Sr2CoAl2O6 (C2/m)

This crystal was built from Sr2CoB2O6 (C2/m) by replacing B by Al.

Method
The geometry is from r2SCAN (VASP, 520 eV cutoff) under symmetry constraints. Single-point runs followed with the hybrid HSE06 (VASP) and PBEsol+SOC (VASP). Values from PBEsol (VASP) follow a separate relaxation.

Computing times, on virtual CPUs of a shared Intel Xeon server
Method | k-points | One run
r2SCAN (VASP) | 7×7×6 | not given
PBEsol (VASP) | 7×7×6 | not given
PBEsol+SOC (VASP) | 7×7×6 | not given
HSE06 (VASP) | 4×4×3 | not given
PBEsol+DMFT (w2dynamics) | 8×8×6 | 12 min on 8 CPUs
One run is the wall time to compute the 11-atom cell from scratch, at fixed geometry with those k-points, plus any analysis of its bands, orbitals and charges, which differs between methods. DMFT's k-points and times are for primitive cells, which can have fewer atoms, and one run covers its bands and all the iterations of its loop.

A machine-learned potential finds that this structure, once disturbed, distorts and gains at least 205 meV per atom. The spins were started parallel, and another order may lie lower.

Properties
Property | r2SCAN | HSE06 | PBEsol | PBEsol+SOC
Band gap (eV) | 1.36 | 3.07 | 0.34 | 0.37
Formation energy (eV/atom) | −2.580 | n/a | −2.293 | n/a
Spin moment per atom (μB) | 0.27 | 0.27 | 0.27 | 0.27
Volume per atom (Å³) | 13.41 | n/a | 13.15 | n/a
Harmonic-mean electron mass (m_e) | 0.389 | n/a | n/a | n/a

In r2SCAN the valence edge is mainly Co d. OFR2 in the program VASP has no result, as it failed a test of convergence. Dynamical mean-field theory (PBEsol+DMFT in w2dynamics; U = 8.1 eV and J = 0.88 eV on Co d; a static U of 8 eV on O p) describes the paramagnet at 600 K. Such results depend on U and J, and a gap is typically 0.6 eV off. The paramagnet is an insulator, whose states are 91% Co d just below the gap and 0% just above. It has a gap of about 2.6 eV and unscreened d moments of up to 2.9 μB.

Stability
At 0 K, the machine-learned potential PET-OMat-S finds it unstable, with imaginary vibration at the zone centre (down to 85i cm⁻¹).

Structure
Monoclinic, C2/m (No. 12), with a = 9.375 Å, b = 5.743 Å, c = 6.025 Å, β = 114.6°
Al 4i (0.434, 0, 0.228)
O 4i (0.237, 0, 0.099), 8j (0.047, 0.255, 0.291)
Co 2a (0, 0, 0)
Sr 4i (0.198, 0, 0.653)

Sr has 7 O at 2.51 to 2.85 Å; Al has 3 O at 1.68 to 1.70 Å; Co has 6 O at 2.05 to 2.18 Å.